Orthorhombic CdBi2O6 from first principles

This crystal was modelled from ZnBi2O6 (Pmn21) by replacing Zn by Cd.

VASP relaxed the cell in r2SCAN, with PBE PAW potentials (O, Cd, Bi_d), a 520 eV cutoff, Gaussian smearing of 0.02 eV. That geometry also served for the hybrid HSE03 (VASP). A copy was also relaxed with PBE (VASP) and the machine-learned potential MACE-MPA-0+D3(BJ).

Computing times, on virtual CPUs of a shared server
Method | k-points | One run
r2SCAN (VASP) | 3×4×4 | not given
r2SCAN (GPAW) | 3×4×4 | 29 min on 8 CPUs
PBE (VASP) | 3×4×4 | not given
SCAN (VASP) | 3×4×4 | not given
HSE03 (VASP) | 2×2×2 | not given
MACE-MPA-0+D3(BJ) | n/a | under 1 s on 1 CPU
One run is the wall time to compute the 18-atom cell from scratch, at fixed geometry with those k-points, plus any analysis of its bands, orbitals and charges, which differs between methods.

Spin-orbit coupling is left out of the properties listed below, though the crystal holds Bi.

Method | Band gap (eV) | Formation energy (eV/atom) | Volume per atom (Å³) | Bulk modulus (GPa)
r2SCAN | 0.29 | −0.919 | 14.27 | n/a
HSE03 | 0.66 | n/a | n/a | n/a
PBE | 0.08 | −0.781 | 14.95 | n/a
MACE-MPA-0+D3(BJ) | n/a | −1.019 | 14.56 | 95

The r2SCAN gap is so narrow that the bands may be crossed or inverted. Local-orbital PBE in the program CP2K disagrees on the formation energy, giving −0.514 eV/atom.

At 0 K, MACE-MPA-0+D3(BJ) finds no imaginary vibration in a supercell of 72 atoms.

Orthorhombic, Pmn21 (No. 31), with a = 8.007 Å, b = 5.785 Å, c = 5.544 Å
O 4b (0.314, 0.062, 0.684), 4b (0.185, 0.467, 0.292), 2a (0, 0.783, 0.635), 2a (0, 0.300, 0.891)
Cd 2a (0, 0.684, 0.025)
Bi 4b (0.249, 0.242, 0.004)

Cd has 6 O at 2.24 to 2.44 Å; Bi has 6 O at 2.08 to 2.14 Å.